Hexagonal RbZnSb from first principles

This crystal was derived from KZnSb (P63/mmc) by replacing K by Rb.

Method
HSE06: hybrid DFT (VASP), gave the structure
r2SCAN: meta-GGA DFT (VASP), relaxed for itself
SevenNet-0+D3(BJ): machine-learned potential, relaxed for itself

Computing times, on virtual CPUs of a shared Intel Xeon server
Method | k-points | One run
HSE06 (VASP) | 5×5×2 | not given
r2SCAN (VASP) | 7×7×3 | not given
HLE17 (VASP) | 7×7×3 | not given
MS2 (GPAW) | 7×7×3 | 8.6 min on 2 CPUs
M06-SX (VASP) | 4×4×2 | not given
SevenNet-0+D3(BJ) | n/a | under 1 s on 1 CPU
One run is the wall time to compute the 6-atom cell from scratch, at fixed geometry with those k-points, plus any analysis of its bands, orbitals and charges, which differs between methods. Semilocal runs correct the energies, forces and stresses of HSE06 (VASP) for a coarse k-mesh, and a single run's time leaves them out.

Spin-orbit coupling is left out of the properties listed below, though the crystal holds Sb.

Structure
Hexagonal, P63/mmc (No. 194), with a = 4.572 Å, c = 11.338 Å
Rb 2a (0, 0, 0)
Zn 2c (1/3, 2/3, 1/4)
Sb 2d (2/3, 1/3, 1/4)

Stability
At 0 K, PBEsol in the program Quantum ESPRESSO finds no imaginary vibration at the zone centre.

Properties
Property | Method and value
Band gap (eV) | HSE06 gives 1.12, r2SCAN gives 0.88
Formation energy (eV/atom) | HSE06 gives −0.469, r2SCAN gives −0.508, SevenNet-0+D3(BJ) gives −0.369
Volume per atom (Å³) | HSE06 gives 34.21, r2SCAN gives 33.69, SevenNet-0+D3(BJ) gives 32.42
Bulk modulus (GPa) | SevenNet-0+D3(BJ) gives 23
Harmonic-mean electron mass (m_e) | r2SCAN gives 0.074
Harmonic-mean hole mass (m_e) | r2SCAN gives 0.12

In HSE06 the gap is direct; the valence edge is mainly Sb p; the conduction edge is mainly Sb s and Zn s. All-electron LDA in the program FLEUR disagrees on the band gap, giving 0.21 eV. PBEsol in the program Quantum ESPRESSO disagrees on the band gap, giving 0.52 eV.

Experiment
The measured lattice constant a is 4.5466 Å at 100 K (Owens-Baird et al., 2020), while HSE06 gives 4.572 Å. The measured lattice constant c is 11.0999 Å at 100 K (Owens-Baird et al., 2020), while HSE06 gives 11.338 Å.